Relaxed structures: NbSiC2

Films of NbSiC2 with (11-20) faces were cut to different thicknesses. Each has the bulk's composition, and bare surfaces. Indices refer to the conventional cell of the ordered crystal (R3m). The in-plane lattice was held at the bulk's, and all atoms relaxed.

The (11-20) surface of NbSiC2 (R3m), 4.8 Å film, relaxed in r2SCAN (VASP):
12
Lattice="5.8399 -0.0056 0 -1.75 5.2617 0 0 0 16.1851" pbc="T T F"
C 1.048 5.243 6.426
Nb 3.051 1.979 6.592
C 4.908 2.687 6.598
Si -0.538 4.447 6.849
C 0.099 0.079 8.093
Si -0.03 1.962 8.093
C 1.759 2.664 8.093
Nb 2.124 4.698 8.093
Si -0.538 4.447 9.336
Nb 3.051 1.979 9.593
C 4.908 2.687 9.587
C 1.048 5.243 9.759

The (11-20) surface of NbSiC2 (R3m), 6.4 Å film, relaxed in r2SCAN (VASP):
16
Lattice="5.8399 -0.0056 0 -1.75 5.2617 0 0 0 17.7776" pbc="T T F"
Nb 3.039 1.905 6.55
C 1.062 5.168 6.465
C 4.873 2.722 6.696
Si -0.552 4.478 6.835
C 1.817 2.639 8.018
C 0.131 0.08 8.079
Si 0.021 1.969 8.063
Nb 2.174 4.697 8.143
Nb 3.049 2.066 9.635
C -0.744 2.711 9.699
Si -0.854 4.6 9.715
C 2.692 0.008 9.76
Si 0.323 1.847 10.943
C 5.748 0.092 11.082
Nb 2.164 4.536 11.228
C 1.937 2.537 11.312

The (11-20) surface of NbSiC2 (R3m), 8.0 Å film, relaxed in r2SCAN (VASP):
20
Lattice="5.8399 -0.0056 0 -1.75 5.2617 0 0 0 19.3702" pbc="T T F"
C 1.032 5.178 6.433
Nb 3.035 1.922 6.529
C 4.873 2.697 6.704
Si -0.57 4.462 6.85
C 1.847 2.629 8.029
C 0.134 0.078 8.118
Si 0.037 1.968 8.091
Nb 2.159 4.679 8.055
Nb 3.055 2.039 9.685
C -0.733 2.67 9.685
Si -0.804 4.6 9.685
C 1.006 5.243 9.685
C 0.134 0.078 11.252
Si 0.037 1.968 11.279
C 1.847 2.629 11.341
Nb 2.159 4.679 11.315
Si -0.57 4.462 12.521
C 4.873 2.697 12.666
Nb 3.035 1.922 12.842
C 1.032 5.178 12.937

The (11-20) surface of NbSiC2 (R3m), 9.6 Å film, relaxed in r2SCAN (VASP):
24
Lattice="5.8399 -0.0056 0 -1.75 5.2617 0 0 0 20.9627" pbc="T T F"
C 1.011 5.189 6.405
Nb 3.022 1.932 6.505
C 4.862 2.687 6.736
Si -0.565 4.452 6.878
C 1.813 2.641 7.994
Nb 2.149 4.682 8.032
C 0.135 0.067 8.146
Si 0.029 1.953 8.114
Nb 3.058 2.016 9.583
C -0.736 2.677 9.721
Si -0.778 4.603 9.709
C 1.05 5.222 9.705
C 0.139 0.046 11.241
Si 0.097 1.972 11.254
C 1.925 2.591 11.258
Nb 2.183 4.647 11.379
C -0.74 2.698 12.817
Si -0.846 4.584 12.849
Nb 3.024 2.051 12.93
C 2.688 0.01 12.969
Si 0.31 1.821 14.084
C 5.737 0.056 14.227
Nb 2.147 4.563 14.458
C 1.886 2.558 14.557
